Relaxed structures: CsGdS2

In CsGdS2, one Cs atom in 7 was replaced by Rb or Ba. All runs used one cell of 28 atoms, in which the atoms and the lattice relaxed.

Rb substituting for Cs in CsGdS2 (R-3m), 1 in 7, spin-polarized, relaxed in PBEsol:
{"group": "R-3", "cell": {"a": 10.794, "c": 23.637}, "sites": [["Cs", "18f", 0.0476, 0.2376, 0.6667], ["Gd", "3b", 0, 0, 0.5], ["Gd", "18f", 0.047, 0.2378, 0.1664], ["Rb", "3a", 0, 0, 0], ["S", "6c", 0, 0, 0.2279], ["S", "18f", 0.0471, 0.2367, 0.8958], ["S", "18f", 0.0483, 0.2387, 0.4386]]}

Ba substituting for Cs in CsGdS2 (R-3m), 1 in 7, spin-polarized, relaxed in PBEsol:
{"group": "R-3", "cell": {"a": 10.81, "c": 23.242}, "sites": [["Ba", "3a", 0, 0, 0], ["Cs", "18f", 0.0431, 0.8127, 0.6667], ["Gd", "3b", 0, 0, 0.5], ["Gd", "18f", 0.0462, 0.8083, 0.1663], ["S", "6c", 0, 0, 0.2272], ["S", "18f", 0.0454, 0.8146, 0.8999], ["S", "18f", 0.0491, 0.8087, 0.4388]]}
